Relaxed structures: MgTiO3

In MgTiO3, one Mg atom in 8 was replaced by Na, Ga or Bi. All runs used one cell of 40 atoms, in which the atoms and the lattice relaxed.

Na substituting for Mg in MgTiO3 (R-3), 1 in 8, spin-polarized, relaxed in r2SCAN:
{"group": "R3", "cell": {"a": 10.146, "c": 13.996}, "sites": [["Mg", "3a", 0, 0, 0.1466], ["Mg", "9b", 0.1664, 0.3336, 0.1883], ["Mg", "9b", 0.1668, 0.832, 0.4788], ["Na", "3a", 0, 0, 0.8625], ["O", "9b", 0.0078, 0.8462, 0.7403], ["O", "9b", 0.0083, 0.3228, 0.0823], ["O", "9b", 0.0094, 0.8253, 0.0783], ["O", "9b", 0.0184, 0.1725, 0.5855], ["O", "9b", 0.0204, 0.6726, 0.5845], ["O", "9b", 0.1393, 0.4622, 0.5884], ["O", "9b", 0.1547, 0.0077, 0.2547], ["O", "9b", 0.1759, 0.1559, 0.4135], ["Ti", "3a", 0, 0, 0.3567], ["Ti", "3a", 0, 0, 0.6486], ["Ti", "9b", 0.166, 0.3355, 0.6888], ["Ti", "9b", 0.1686, 0.3371, 0.9784]]}

Na substituting for Mg in MgTiO3 (R-3), 1 in 8, spin-polarized, relaxed in PBEsol:
{"group": "R3", "cell": {"a": 10.137, "c": 13.976}, "sites": [["Mg", "3a", 0, 0, 0.1462], ["Mg", "9b", 0.1663, 0.3336, 0.1889], ["Mg", "9b", 0.1666, 0.832, 0.4783], ["Na", "3a", 0, 0, 0.8636], ["O", "9b", 0.0079, 0.8465, 0.7401], ["O", "9b", 0.0084, 0.3222, 0.0824], ["O", "9b", 0.0093, 0.8248, 0.078], ["O", "9b", 0.0192, 0.1727, 0.5856], ["O", "9b", 0.0209, 0.6728, 0.5846], ["O", "9b", 0.1383, 0.4615, 0.5883], ["O", "9b", 0.1546, 0.0082, 0.2549], ["O", "9b", 0.1759, 0.1553, 0.4135], ["Ti", "3a", 0, 0, 0.3564], ["Ti", "3a", 0, 0, 0.6484], ["Ti", "9b", 0.1657, 0.3352, 0.6884], ["Ti", "9b", 0.1685, 0.8314, 0.9788]]}

Ga substituting for Mg in MgTiO3 (R-3), 1 in 8, spin-polarized, relaxed in r2SCAN:
{"group": "R3", "cell": {"a": 10.103, "c": 13.848}, "sites": [["Ga", "3a", 0, 0, 0.8542], ["Mg", "3a", 0, 0, 0.1452], ["Mg", "9b", 0.0004, 0.5005, 0.8545], ["Mg", "9b", 0.0006, 0.5, 0.1453], ["O", "9b", 0.0091, 0.8236, 0.0804], ["O", "9b", 0.0094, 0.3234, 0.0797], ["O", "9b", 0.0101, 0.8555, 0.7493], ["O", "9b", 0.019, 0.6772, 0.5871], ["O", "9b", 0.0191, 0.1768, 0.5867], ["O", "9b", 0.1582, 0.0103, 0.253], ["O", "9b", 0.1651, 0.4899, 0.5843], ["O", "9b", 0.1758, 0.1572, 0.413], ["Ti", "3a", 0, 0, 0.355], ["Ti", "3a", 0, 0, 0.6427], ["Ti", "9b", 0.1666, 0.8322, 0.6892], ["Ti", "9b", 0.1667, 0.8319, 0.9785]]}

Ga substituting for Mg in MgTiO3 (R-3), 1 in 8, spin-polarized, relaxed in PBEsol:
{"group": "R3", "cell": {"a": 10.094, "c": 13.836}, "sites": [["Ga", "3a", 0, 0, 0.8548], ["Mg", "3a", 0, 0, 0.1446], ["Mg", "9b", 0.0004, 0.5005, 0.8549], ["Mg", "9b", 0.0004, 0.4999, 0.1448], ["O", "9b", 0.0091, 0.823, 0.0803], ["O", "9b", 0.0093, 0.3229, 0.0797], ["O", "9b", 0.0107, 0.8559, 0.749], ["O", "9b", 0.0197, 0.1769, 0.5867], ["O", "9b", 0.0198, 0.677, 0.587], ["O", "9b", 0.1581, 0.0108, 0.2531], ["O", "9b", 0.1641, 0.489, 0.5848], ["O", "9b", 0.1759, 0.1568, 0.4129], ["Ti", "3a", 0, 0, 0.3545], ["Ti", "3a", 0, 0, 0.643], ["Ti", "9b", 0.1666, 0.8315, 0.9789], ["Ti", "9b", 0.1667, 0.8325, 0.6888]]}

Bi substituting for Mg in MgTiO3 (R-3), 1 in 8, spin-polarized, relaxed in r2SCAN:
{"group": "R3", "cell": {"a": 10.239, "c": 14.042}, "sites": [["Bi", "3a", 0, 0, 0.8657], ["Mg", "3a", 0, 0, 0.1457], ["Mg", "9b", 0.0006, 0.4995, 0.8554], ["Mg", "9b", 0.0107, 0.5064, 0.1448], ["O", "9b", 0.0052, 0.8454, 0.7421], ["O", "9b", 0.0055, 0.8258, 0.0762], ["O", "9b", 0.0076, 0.3233, 0.083], ["O", "9b", 0.0179, 0.172, 0.5855], ["O", "9b", 0.0208, 0.672, 0.5843], ["O", "9b", 0.1346, 0.4569, 0.5886], ["O", "9b", 0.1542, 0.0064, 0.2536], ["O", "9b", 0.1774, 0.692, 0.0813], ["Ti", "3a", 0, 0, 0.3503], ["Ti", "3a", 0, 0, 0.6396], ["Ti", "9b", 0.1632, 0.3352, 0.69], ["Ti", "9b", 0.1687, 0.8225, 0.9812]]}

Bi substituting for Mg in MgTiO3 (R-3), 1 in 8, spin-polarized, relaxed in PBEsol:
{"group": "R3", "cell": {"a": 10.22, "c": 14.022}, "sites": [["Bi", "3a", 0, 0, 0.8658], ["Mg", "3a", 0, 0, 0.145], ["Mg", "9b", 0.0008, 0.4996, 0.856], ["Mg", "9b", 0.0106, 0.5058, 0.1444], ["O", "9b", 0.0049, 0.8454, 0.742], ["O", "9b", 0.0062, 0.8252, 0.0761], ["O", "9b", 0.0079, 0.3224, 0.0829], ["O", "9b", 0.0183, 0.1723, 0.5859], ["O", "9b", 0.0215, 0.6724, 0.5844], ["O", "9b", 0.1339, 0.4565, 0.5882], ["O", "9b", 0.1533, 0.0066, 0.2539], ["O", "9b", 0.1791, 0.1538, 0.4148], ["Ti", "3a", 0, 0, 0.3501], ["Ti", "3a", 0, 0, 0.6403], ["Ti", "9b", 0.1633, 0.3348, 0.6895], ["Ti", "9b", 0.1682, 0.8228, 0.9815]]}
